Crystal record: LiMgGa2 (P2/m)

LiMgGa2 was built from LiCdGa2 (P2/m; itself made from LiSn by substitution) by replacing Cd by Mg.

The geometry is from r2SCAN (VASP, 520 eV cutoff) under symmetry constraints. Values from the machine-learned potential MACE-MPA-0 follow a separate relaxation.

Computing times, on virtual CPUs of a shared server
Method | k-points | One run
r2SCAN (VASP) | 6×5×4 | not given
r2SCAN (GPAW) | 6×5×4 | 3.6 min on 4 CPUs
SCAN (GPAW) | 6×5×4 | 3.3 min on 6 CPUs
MACE-MPA-0 | n/a | under 1 s on 1 CPU
One run is the wall time to compute the 12-atom cell from scratch, at fixed geometry with those k-points, plus any analysis of its bands, orbitals and charges, which differs between methods.

The density of states is a broadened average over interpolated bands, and can be 20% or more from the value at the Fermi level itself.

data_LiMgGa2
_symmetry_space_group_name_H-M 'P2/m'
_symmetry_Int_Tables_number 10
_cell_length_a 4.908
_cell_length_b 6.006
_cell_length_c 7.083
_cell_angle_alpha 90
_cell_angle_beta 104.21
_cell_angle_gamma 90
loop_
_atom_site_label
_atom_site_fract_x
_atom_site_fract_y
_atom_site_fract_z
Li1 0.2812 0 0.3304
Li2 0.5 0 0
Ga1 0.2241 0.2263 0.6617
Ga2 0 0.2258 0
Mg1 0.2466 0.5 0.3333
Mg2 0.5 0.5 0

At 0 K, MACE-MPA-0 finds no imaginary vibration in a supercell of 48 atoms.

Method | Formation energy (eV/atom) | Volume per atom (Å³) | Bulk modulus (GPa) | Density of states within 0.4 eV of E_F (states/eV per atom)
r2SCAN | −0.235 | 16.87 | n/a | 0.29
MACE-MPA-0 | −0.232 | 17.52 | 39 | n/a

It has no band gap in r2SCAN, and the states at the Fermi level are mainly Ga p.